Relaxed structures from a DFT study of Au on Ga's site in GaN (P63mc)

They can include metastable forms, forms that only their symmetry keeps from distorting, and reference structures, such as a clean host or a free molecule. Many lattices were held, and may come from another functional.

A supercell with the defect (1 Au, 35 Ga and 36 N atoms, charge +1, net moment 3 μB), relaxed in r2SCAN:
72
Lattice="9.567 0 0 4.7835 8.2853 0 0 0 10.3854" pbc="T T T"
Au 9.566 1.841 0.019
Ga 3.224 1.859 0.018
Ga 6.342 1.859 0.017
Ga 4.783 4.603 0.003
Ga 7.939 4.624 0.018
Ga 11.194 4.624 0.017
Ga 6.379 7.325 0.017
Ga 12.753 7.325 0.018
Ga 9.566 7.364 0.004
N 3.19 1.842 1.961
N 6.376 1.842 1.961
N 4.783 4.603 1.955
N 7.97 4.603 1.962
N 11.162 4.603 1.961
N 6.377 7.362 1.961
N 9.566 7.364 1.956
N 12.756 7.362 1.961
N 9.566 1.841 2.143
Ga 1.635 0.897 2.634
Ga 4.783 0.916 2.603
Ga 7.931 0.896 2.634
Ga 3.192 3.684 2.605
Ga 6.374 3.684 2.605
Ga 9.566 3.729 2.634
Ga 4.783 6.439 2.605
Ga 7.976 6.446 2.603
Ga 11.157 6.446 2.603
N 1.602 0.916 4.577
N 4.783 0.918 4.552
N 7.964 0.916 4.577
N 3.191 3.684 4.553
N 6.375 3.683 4.553
N 9.566 3.691 4.577
N 4.783 6.441 4.553
N 7.974 6.445 4.552
N 11.159 6.445 4.552
Ga 3.2 1.848 5.192
Ga 6.366 1.847 5.192
Ga 9.566 1.841 5.185
Ga 4.783 4.603 5.197
Ga 7.961 4.609 5.192
Ga 11.172 4.609 5.192
Ga 6.378 7.351 5.193
Ga 9.566 7.364 5.196
Ga 12.755 7.351 5.192
N 3.197 1.848 7.143
N 6.368 1.848 7.144
N 7.962 4.607 7.143
N 11.171 4.607 7.144
N 6.376 7.353 7.144
N 12.757 7.353 7.143
N 9.566 1.841 7.156
N 4.783 4.603 7.153
N 9.566 7.364 7.152
Ga 1.609 0.912 7.732
Ga 7.957 0.912 7.732
Ga 9.566 3.699 7.732
Ga 4.783 0.919 7.784
Ga 3.191 3.684 7.787
Ga 6.375 3.684 7.787
Ga 4.783 6.441 7.787
Ga 7.973 6.444 7.785
Ga 11.16 6.444 7.785
N 1.734 0.839 9.683
N 7.832 0.839 9.683
N 4.783 0.916 9.742
N 3.189 3.682 9.747
N 6.376 3.682 9.747
N 9.566 3.844 9.683
N 4.783 6.443 9.747
N 7.975 6.445 9.742
N 11.158 6.446 9.742

A supercell with the defect (1 Au, 95 Ga and 96 N atoms, charge +1, net moment 3 μB), relaxed in r2SCAN:
192
Lattice="12.756 0 0 6.378 11.047 0 0 0 15.5782" pbc="T T T"
Ga 6.379 1.847 0.003
Au 12.757 1.842 0.01
Ga 3.237 1.859 0.014
Ga 9.52 1.859 0.014
Ga 4.792 4.608 0.001
Ga 7.965 4.608 0.001
Ga 11.124 4.636 0.014
Ga 14.389 4.636 0.014
Ga 6.379 7.356 0.001
Ga 9.563 7.363 0.003
Ga 12.757 7.37 0.001
Ga 15.95 7.363 0.003
Ga 7.982 10.078 0.014
Ga 11.166 10.125 0.001
Ga 14.347 10.125 0.001
Ga 17.531 10.078 0.014
N 3.192 1.841 1.96
N 6.377 1.843 1.956
N 9.562 1.841 1.96
N 4.782 4.602 1.956
N 7.973 4.602 1.956
N 11.158 4.605 1.96
N 14.352 4.605 1.96
N 6.377 7.365 1.956
N 9.565 7.363 1.956
N 12.755 7.363 1.956
N 15.946 7.363 1.956
N 7.973 10.122 1.96
N 11.16 10.126 1.956
N 14.35 10.126 1.956
N 17.537 10.122 1.96
N 12.755 1.841 2.138
Ga 1.636 0.896 2.634
Ga 4.791 0.917 2.604
Ga 7.963 0.917 2.604
Ga 11.119 0.896 2.634
Ga 3.192 3.684 2.609
Ga 6.377 3.683 2.6
Ga 9.562 3.684 2.609
Ga 12.755 3.73 2.634
Ga 4.784 6.443 2.6
Ga 7.97 6.443 2.6
Ga 11.159 6.453 2.604
Ga 14.351 6.453 2.604
Ga 6.377 9.201 2.609
Ga 9.573 9.199 2.604
Ga 12.755 9.205 2.598
Ga 15.937 9.199 2.604
N 1.603 0.917 4.575
N 4.785 0.921 4.555
N 7.972 0.921 4.555
N 11.155 0.917 4.575
N 3.189 3.683 4.559
N 6.379 3.683 4.553
N 9.568 3.683 4.559
N 12.757 3.691 4.575
N 4.784 6.445 4.553
N 7.973 6.445 4.553
N 11.162 6.446 4.555
N 14.351 6.446 4.555
N 6.379 9.207 4.559
N 9.568 9.206 4.555
N 12.757 9.206 4.552
N 15.945 9.206 4.555
Ga 3.198 1.844 5.206
Ga 6.379 1.843 5.196
Ga 9.559 1.844 5.206
Ga 12.757 1.842 5.201
Ga 4.787 4.605 5.196
Ga 7.97 4.605 5.196
Ga 11.156 4.61 5.206
Ga 14.358 4.61 5.206
Ga 6.379 7.362 5.196
Ga 9.566 7.365 5.196
Ga 12.757 7.367 5.196
Ga 15.947 7.365 5.196
Ga 7.975 10.118 5.206
Ga 11.164 10.126 5.196
Ga 14.35 10.126 5.196
Ga 17.538 10.118 5.206
N 6.377 1.841 7.149
N 4.784 4.603 7.149
N 7.97 4.603 7.149
N 6.377 7.362 7.149
N 9.566 7.364 7.149
N 12.755 7.365 7.149
N 15.945 7.364 7.149
N 11.162 10.125 7.149
N 14.349 10.125 7.149
N 3.19 1.841 7.156
N 9.565 1.841 7.156
N 12.755 1.841 7.154
N 11.16 4.604 7.156
N 14.351 4.604 7.156
N 7.972 10.124 7.156
N 17.538 10.124 7.156
Ga 1.595 0.919 7.79
Ga 4.786 0.918 7.789
Ga 7.969 0.918 7.789
Ga 11.16 0.919 7.79
Ga 3.192 3.684 7.789
Ga 6.377 3.682 7.789
Ga 9.563 3.684 7.789
Ga 12.755 3.683 7.79
Ga 4.783 6.443 7.789
Ga 7.971 6.443 7.789
Ga 11.161 6.447 7.789
Ga 14.35 6.447 7.789
Ga 6.377 9.201 7.789
Ga 9.57 9.203 7.789
Ga 12.755 9.205 7.79
Ga 15.941 9.203 7.789
N 1.597 0.92 9.749
N 4.787 0.919 9.744
N 7.97 0.919 9.744
N 11.161 0.92 9.749
N 3.193 3.685 9.742
N 6.379 3.683 9.745
N 9.564 3.685 9.742
N 12.757 3.684 9.749
N 4.784 6.445 9.745
N 7.973 6.445 9.745
N 11.162 6.448 9.744
N 14.351 6.448 9.744
N 6.379 9.202 9.742
N 9.571 9.205 9.744
N 12.757 9.206 9.746
N 15.943 9.205 9.744
Ga 3.197 1.845 10.371
Ga 6.379 1.843 10.381
Ga 9.56 1.845 10.371
Ga 12.757 1.842 10.371
Ga 4.787 4.605 10.383
Ga 7.971 4.605 10.383
Ga 11.156 4.608 10.371
Ga 14.358 4.608 10.371
Ga 6.379 7.362 10.383
Ga 9.567 7.365 10.381
Ga 12.757 7.367 10.382
Ga 15.947 7.365 10.381
Ga 7.974 10.119 10.371
Ga 11.163 10.126 10.382
Ga 14.35 10.126 10.382
Ga 17.539 10.119 10.371
N 3.198 1.846 12.329
N 6.377 1.842 12.339
N 9.557 1.846 12.329
N 12.755 1.841 12.349
N 4.784 4.603 12.341
N 7.97 4.603 12.341
N 11.151 4.608 12.329
N 14.36 4.608 12.329
N 6.377 7.362 12.341
N 9.565 7.363 12.339
N 12.755 7.364 12.341
N 15.946 7.363 12.339
N 7.972 10.114 12.329
N 11.161 10.126 12.341
N 14.35 10.126 12.341
N 17.539 10.114 12.329
Ga 1.612 0.91 12.923
Ga 11.143 0.91 12.923
Ga 12.755 3.702 12.923
Ga 4.788 0.919 12.973
Ga 7.967 0.919 12.973
Ga 3.192 3.684 12.973
Ga 6.377 3.682 12.977
Ga 9.562 3.684 12.973
Ga 4.783 6.443 12.977
Ga 7.971 6.443 12.977
Ga 11.159 6.448 12.973
Ga 14.352 6.448 12.973
Ga 6.377 9.201 12.973
Ga 9.57 9.201 12.973
Ga 12.755 9.205 12.978
Ga 15.941 9.201 12.973
N 1.743 0.836 14.876
N 11.015 0.836 14.876
N 4.798 0.917 14.933
N 7.959 0.917 14.933
N 3.192 3.684 14.936
N 6.379 3.683 14.936
N 9.565 3.684 14.936
N 12.757 3.853 14.876
N 4.784 6.445 14.936
N 7.973 6.445 14.936
N 11.158 6.459 14.933
N 14.355 6.459 14.933
N 6.379 9.204 14.936
N 9.578 9.196 14.933
N 12.757 9.206 14.936
N 15.935 9.196 14.933

A supercell with the defect (1 Au, 35 Ga and 36 N atoms, charge +1, net moment 3 μB), relaxed in HSE06 with r2SCAN's correction to the forces for the k-mesh:
72
Lattice="9.5511 0 0 4.7755 8.2715 0 0 0 10.3603" pbc="T T T"
Au 9.555 1.839 0.007
Ga 3.224 1.859 0.016
Ga 6.332 1.86 0.017
Ga 4.778 4.597 0.001
Ga 7.925 4.62 0.017
Ga 11.181 4.62 0.017
Ga 6.371 7.312 0.016
Ga 12.735 7.312 0.016
Ga 9.553 7.354 0.002
N 4.773 4.593 1.95
N 3.182 1.837 1.956
N 6.363 1.837 1.956
N 7.954 4.594 1.956
N 11.142 4.594 1.956
N 6.364 7.348 1.955
N 12.732 7.348 1.956
N 9.548 7.35 1.951
N 9.547 1.837 2.126
Ga 1.63 0.893 2.624
Ga 4.773 0.912 2.596
Ga 7.915 0.893 2.624
Ga 3.185 3.677 2.598
Ga 6.361 3.677 2.598
Ga 9.548 3.723 2.624
Ga 4.773 6.427 2.598
Ga 7.961 6.434 2.596
Ga 11.136 6.434 2.596
N 4.778 0.919 4.54
N 3.189 3.68 4.542
N 6.368 3.68 4.542
N 4.778 6.433 4.542
N 7.964 6.437 4.541
N 11.144 6.437 4.541
N 1.602 0.917 4.563
N 7.954 0.917 4.564
N 9.554 3.687 4.564
Ga 3.197 1.847 5.177
Ga 6.358 1.847 5.178
Ga 9.553 1.84 5.169
Ga 4.778 4.598 5.183
Ga 7.95 4.604 5.178
Ga 11.156 4.604 5.178
Ga 6.37 7.342 5.178
Ga 12.737 7.342 5.178
Ga 9.553 7.355 5.181
N 3.19 1.842 7.125
N 6.356 1.842 7.126
N 9.549 1.836 7.139
N 4.773 4.593 7.135
N 7.947 4.597 7.125
N 11.15 4.597 7.126
N 6.364 7.339 7.125
N 9.548 7.35 7.134
N 12.733 7.339 7.125
Ga 1.605 0.908 7.706
Ga 7.942 0.908 7.707
Ga 9.549 3.691 7.707
Ga 4.773 0.916 7.763
Ga 3.184 3.676 7.765
Ga 6.362 3.676 7.765
Ga 4.773 6.428 7.765
Ga 7.958 6.432 7.763
Ga 11.14 6.432 7.763
N 1.733 0.841 9.66
N 7.825 0.842 9.661
N 4.778 0.917 9.718
N 3.187 3.679 9.723
N 6.369 3.679 9.723
N 9.554 3.837 9.662
N 4.778 6.434 9.723
N 7.965 6.437 9.719
N 11.142 6.437 9.719

A supercell with the defect (1 Au, 35 Ga and 36 N atoms, charge +1, net moment 3 μB), relaxed in PBEsol with r2SCAN's correction to the forces for the k-mesh:
72
Lattice="9.5416 0 0 4.7708 8.2633 0 0 0 10.3637" pbc="T T T"
Au 9.543 1.842 0.02
Ga 3.213 1.856 0.016
Ga 6.333 1.856 0.016
Ga 4.774 4.594 0.003
Ga 7.925 4.612 0.015
Ga 11.164 4.611 0.014
Ga 6.364 7.314 0.016
Ga 9.544 7.348 0.003
Ga 12.724 7.313 0.016
N 4.768 4.588 1.95
N 3.18 1.834 1.956
N 6.357 1.834 1.955
N 7.947 4.588 1.955
N 11.13 4.588 1.954
N 6.358 7.34 1.955
N 9.539 7.342 1.95
N 12.719 7.34 1.955
N 9.54 1.831 2.127
Ga 1.626 0.893 2.625
Ga 4.769 0.911 2.597
Ga 7.911 0.893 2.625
Ga 3.181 3.672 2.598
Ga 6.355 3.672 2.598
Ga 9.539 3.712 2.624
Ga 4.768 6.421 2.598
Ga 7.953 6.426 2.596
Ga 11.125 6.426 2.596
N 4.774 0.918 4.541
N 3.186 3.676 4.542
N 6.362 3.676 4.542
N 4.774 6.427 4.542
N 7.957 6.431 4.541
N 11.133 6.431 4.541
N 1.602 0.916 4.565
N 7.946 0.916 4.565
N 9.545 3.685 4.564
Ga 3.194 1.845 5.18
Ga 6.353 1.845 5.181
Ga 9.544 1.839 5.171
Ga 4.773 4.593 5.184
Ga 7.943 4.6 5.18
Ga 11.146 4.599 5.18
Ga 6.364 7.335 5.181
Ga 9.544 7.348 5.184
Ga 12.725 7.334 5.18
N 3.186 1.84 7.127
N 6.349 1.84 7.128
N 9.538 1.834 7.135
N 4.768 4.588 7.135
N 7.938 4.592 7.126
N 11.139 4.593 7.127
N 6.356 7.332 7.128
N 9.538 7.342 7.135
N 12.721 7.331 7.127
Ga 1.6 0.909 7.72
Ga 7.935 0.908 7.718
Ga 9.538 3.686 7.718
Ga 4.768 0.914 7.768
Ga 3.18 3.672 7.77
Ga 6.355 3.672 7.77
Ga 4.768 6.421 7.77
Ga 7.95 6.425 7.768
Ga 11.127 6.425 7.768
N 1.722 0.847 9.665
N 7.823 0.845 9.663
N 4.773 0.917 9.72
N 3.184 3.676 9.724
N 6.363 3.676 9.724
N 9.544 3.826 9.661
N 4.774 6.429 9.724
N 7.958 6.432 9.72
N 11.131 6.432 9.72
